Fe3Sn (Pm-3n)

Fe3Sn was built from Cr3Al (Pm-3n) by replacing Al by Sn, then replacing Cr by Fe.

Structure relaxed by r2SCAN in the program VASP. Also run on that structure: the hybrid HSE06 (VASP). Relaxed separately: PBEsol (GPAW).

Computing times, on virtual CPUs of a shared Intel Xeon server
Method | k-points | One run
r2SCAN (VASP) | 7×7×7 | not given
r2SCAN (GPAW) | 7×7×7 | 94 s on 6 CPUs
PBEsol (GPAW) | 7×7×7 | 96 s on 2 CPUs
LAK (VASP) | 7×7×7 | not given
v2-sregTM (VASP) | 7×7×7 | not given
HSE06 (VASP) | 6×6×6 | not given
One run is the wall time to compute the 8-atom cell from scratch, at fixed geometry with those k-points, plus any analysis of its bands, orbitals and charges, which differs between methods. HSE06 (VASP) takes its exact exchange from every second k-point along each axis.

r2SCAN tends to overstate a metal's moments. HSE06 tends to make a metal's bands too wide and its moments too large, so a GGA is often nearer to measurement. The density of states is a broadened average over interpolated bands, and can be 20% or more from the value at the Fermi level itself. Bulk Fe3Sn was computed with parallel spins. At its relaxed geometry under PBEsol, the lower of two antiparallel starts ends about 105 meV per magnetic atom higher, and no other order was tried.

data_Fe3Sn
_symmetry_space_group_name_H-M 'Pm-3n'
_symmetry_Int_Tables_number 223
_cell_length_a 4.838
_cell_length_b 4.838
_cell_length_c 4.838
_cell_angle_alpha 90
_cell_angle_beta 90
_cell_angle_gamma 90
loop_
_atom_site_label
_atom_site_fract_x
_atom_site_fract_y
_atom_site_fract_z
Sn1 0 0 0
Fe1 0 0.5 0.25

At 0 K, the machine-learned potential PET-OMat-S finds a vibration that is very soft or unstable. In r2SCAN it is unstable against its elements.

Formation energy (eV/atom): r2SCAN gives 0.092, PBEsol gives 0.067
Spin moment per atom (μB): r2SCAN gives 2.04, HSE06 gives 2.12, PBEsol gives 1.79
Volume per atom (Å³): r2SCAN gives 14.15, PBEsol gives 13.47
Density of states at E_F (states/eV per atom): r2SCAN gives 0.35, HSE06 gives 0.25, PBEsol gives 0.74

It has no band gap in r2SCAN, and the states at the Fermi level are mainly Fe d. It has none in HSE06 either.

A sample of this composition has been made, with a cell that fits P63/mmc (Vekilova et al., 2018).